Computed properties of VReP2 (P-3m1)

VReP2 was modelled from VWP2 (P-3m1) by replacing W by Re.

How was it computed?
Structure relaxed by r2SCAN in our DFT code. Relaxed separately: the hybrid HSE06 (our DFT code).

Computing times, on virtual CPUs of a shared AMD EPYC server
Method | k-points | One run
r2SCAN (our DFT code) | 14×14×6 | 23 s on 1 CPU
r2SCAN-L (VASP) | 14×14×6 | not given
r2SCAN+SOC (our DFT code) | 14×14×6 | 46 s on 1 CPU
HSE06 (our DFT code) | 11×11×5 | 35 s on 2 CPUs
HSEsol (our DFT code) | 11×11×5 | 36 s on 2 CPUs
RPA@r2SCAN (VASP) | n/a | not given
PBEsol+DMFT (w2dynamics) | 20×20×10 | not given
One run is the wall time to compute the 4-atom cell from scratch, at fixed geometry with those k-points, plus any analysis of its bands, orbitals and charges, which differs between methods. The RPA's time for a cell covers about twenty starts of its program, on the primitive cell and several k-meshes, which count as one run. DMFT's k-points and times are for primitive cells, which can have fewer atoms, and one run covers its bands and all the iterations of its loop.

The formation energy's elemental references include orthorhombic P. The plasma energy is the unscreened one, from the bands' slopes on the Fermi surface, which was sampled on a fine grid of its own, and not on the k-mesh. It is not the plasmon's energy, which is shifted by transitions between bands. Among metals that have been measured, Drude fits to optical data mostly come within 10% of such values for simple and noble metals. They are up to about 40% lower for transition metals and their compounds, and lower still for strongly correlated ones. The mean over directions is a root mean square. Spin-orbit coupling can matter with Re: in tests on metals with 5d elements, it lowered the plasma energy by 5% typically and 17% at most. The product ρλ of resistivity and mean free path follows from the Fermi surface alone, which was sampled on a fine grid of its own, and not on the k-mesh. It assumes one mean free path λ for all electrons, and gives neither ρ nor λ by itself. The smaller it is, the less resistivity a thin film's or wire's surfaces add. As a guide to real films it is rough: among metals that have been measured, fits to resistivity against thickness match it for some, and are larger for most, at times tenfold. The mean over directions is a harmonic one. Spin-orbit coupling can matter with Re: in tests on W and Pt, it raised ρλ by 10 to 25%. HSE06 tends to make a metal's bands too wide and its moments too large, so a GGA is often nearer to measurement.

Where are the atoms?
{"space_group": "P-3m1 (No. 164)", "abc_angstrom": [3.167, 3.167, 6.223], "angles": [90, 90, 120], "sites": [["P", "2d", 0.3333, 0.6667, 0.2421], ["V", "1a", 0, 0, 0], ["Re", "1b", 0, 0, 0.5]]}

What does the calculation predict?
Property | r2SCAN | HSE06
Formation energy (eV/atom) | −0.568 | −0.638
Volume per atom (Å³) | 13.51 | 13.19
Drude plasma energy (mean over directions), in eV | 4.67 | n/a
Resistivity times mean free path, ρλ (mean over directions), in 10⁻¹⁶ Ω m² | 11.4 | n/a

It has no band gap in r2SCAN, and the states at the Fermi level are mainly V d and Re d. It has none in HSE06 or HSEsol either. Dynamical mean-field theory (PBEsol+DMFT in w2dynamics; U = 4.9 eV and J = 0.64 eV on V d; a static U of 2 eV on P p) describes the paramagnet at 600 K. Such results depend on U and J, and some true Mott insulators stay metals. The paramagnet is a Fermi liquid. It has a mass enhancement of 1.2 and no large unscreened d moment.

What is known of its stability?
At 0 K, r2SCAN finds no imaginary vibration at the zone centre. The RPA's numerical error is about 5 meV per atom in a crystal with a clear gap and 15 in one without, or at times three times that, so it doesn't resolve smaller differences. In RPA@r2SCAN (VASP), at the r2SCAN geometry, this crystal's formation energy from the elements is −0.511 eV/atom.